Relaxed structures: Cd4SeTe3

Films of Cd4SeTe3 with (11-20) faces were cut to different thicknesses. Each has the bulk's composition, and bare surfaces. Indices refer to the conventional cell of the ordered crystal (R3m). On the cubic axes of the simpler crystal in which Se and Te aren't told apart, (11-20) is of the type {110}. The in-plane lattice was held at the bulk's, and all atoms relaxed.

Cd4SeTe3 (R3m), relaxed in PBE (Quantum ESPRESSO):
{"group": "R3m", "cell": {"a": 4.616, "c": 45.156}, "sites": [["Cd", "3a", 0, 0, 0.0036], ["Cd", "3a", 0, 0, 0.2513], ["Cd", "3a", 0, 0, 0.4989], ["Cd", "3a", 0, 0, 0.7464], ["Se", "3a", 0, 0, 0.0631], ["Te", "3a", 0, 0, 0.3146], ["Te", "3a", 0, 0, 0.5623], ["Te", "3a", 0, 0, 0.81]]}

The (11-20) surface of Cd4SeTe3 (R3m), 4.6 Å film, relaxed in PBE (Quantum ESPRESSO):
16
Lattice="15.2861 0 0 -1.3938 7.8723 0 0 0 15.3051" pbc="T T F"
Te 0.741 1.761 6.178
Te 7.794 5.557 6.201
Te 3.561 7.59 6.184
Se 11.923 3.673 6.482
Cd 3.349 1.776 7.27
Cd 14.415 3.759 7.349
Cd 10.387 5.662 7.305
Cd 6.175 7.616 7.261
Cd 11.084 1.726 8
Cd 6.872 3.679 8.045
Cd 2.652 5.712 8.035
Cd 13.718 7.695 7.956
Se 11.226 7.609 8.823
Te 8.491 1.62 9.104
Te 4.258 3.654 9.121
Te 0.044 5.697 9.127

The (11-20) surface of Cd4SeTe3 (R3m), 6.9 Å film, relaxed in PBE (Quantum ESPRESSO):
24
Lattice="15.2861 0 0 -1.3938 7.8723 0 0 0 17.6103" pbc="T T F"
Te 0.594 1.456 6.263
Te 7.753 5.4 6.275
Te 3.464 7.359 6.251
Se 11.814 3.521 6.508
Cd 3.306 1.723 6.944
Cd 6.172 7.62 6.931
Cd 14.384 3.706 6.98
Cd 10.431 5.692 7.076
Cd -0.019 0.264 8.805
Te 8.482 1.648 8.805
Cd 11.322 2.197 8.805
Te 4.263 3.626 8.805
Cd 7.12 4.206 8.805
Te 0.048 5.635 8.805
Cd 2.902 6.186 8.805
Se 11.189 7.586 8.805
Cd 10.431 5.692 10.535
Cd 14.384 3.706 10.63
Cd 3.306 1.723 10.667
Cd 6.172 7.62 10.679
Se 11.814 3.521 11.103
Te 0.594 1.456 11.347
Te 7.753 5.4 11.336
Te 3.464 7.359 11.36

The (11-20) surface of Cd4SeTe3 (R3m), 9.2 Å film, relaxed in PBE (Quantum ESPRESSO):
32
Lattice="15.2861 0 0 -1.3938 7.8723 0 0 0 19.9154" pbc="T T F"
Te 0.592 1.485 6.169
Te 7.787 5.435 6.194
Te 3.485 7.382 6.176
Se 11.809 3.527 6.549
Cd 3.269 1.659 7.025
Cd 6.159 7.562 7.045
Cd 14.369 3.647 7.121
Cd 10.391 5.646 7.247
Cd 15.216 0.144 8.578
Cd 7.044 4.057 8.551
Cd 2.832 6.058 8.591
Cd 11.279 2.084 8.712
Te 8.45 1.573 8.927
Te 4.224 3.554 8.871
Te 0.006 5.57 8.934
Se 11.173 7.53 8.932
Te 0.703 1.634 10.982
Se 11.87 3.594 10.983
Te 7.753 5.51 10.988
Te 3.527 7.49 11.044
Cd 10.582 6.021 11.204
Cd 3.529 2.122 11.325
Cd 14.519 4.08 11.338
Cd 7.741 0.12 11.365
Cd 11.087 1.71 12.668
Cd 13.672 7.584 12.795
Cd 6.856 3.626 12.87
Cd 2.572 5.595 12.89
Se 11.112 7.463 13.367
Te 8.484 1.499 13.721
Te 4.182 3.445 13.739
Te -0.105 5.421 13.746

The (11-20) surface of Cd4SeTe3 (R3m), 11.5 Å film, relaxed in PBE (Quantum ESPRESSO):
40
Lattice="15.2861 0 0 -1.3938 7.8723 0 0 0 22.2206" pbc="T T F"
Te 0.559 1.407 6.201
Te 7.777 5.382 6.234
Te 3.458 7.324 6.179
Se 11.767 3.482 6.607
Cd 3.256 1.626 6.963
Cd 14.342 3.602 7.047
Cd 6.144 7.536 6.967
Cd 10.383 5.636 7.252
Cd 2.832 6.057 8.647
Cd 15.216 0.149 8.679
Cd 7.061 4.069 8.652
Te 8.459 1.57 8.809
Cd 11.286 2.107 8.843
Te 4.226 3.549 8.772
Te 0.001 5.557 8.807
Se 11.165 7.53 8.93
Cd 7.704 0.064 11.11
Te 0.65 1.556 11.11
Cd 3.485 2.072 11.11
Se 11.85 3.554 11.11
Cd 14.515 4.046 11.11
Te 7.755 5.453 11.11
Cd 10.594 6.007 11.11
Te 3.49 7.434 11.11
Se 11.165 7.53 13.29
Te 8.459 1.57 13.412
Cd 11.286 2.107 13.378
Te 4.226 3.549 13.449
Te 0.001 5.557 13.413
Cd 15.216 0.149 13.541
Cd 7.061 4.069 13.568
Cd 2.832 6.057 13.574
Cd 10.383 5.636 14.968
Cd 14.342 3.602 15.174
Cd 3.256 1.626 15.258
Cd 6.144 7.536 15.253
Se 11.767 3.482 15.613
Te 0.559 1.407 16.019
Te 7.777 5.382 15.987
Te 3.458 7.324 16.042
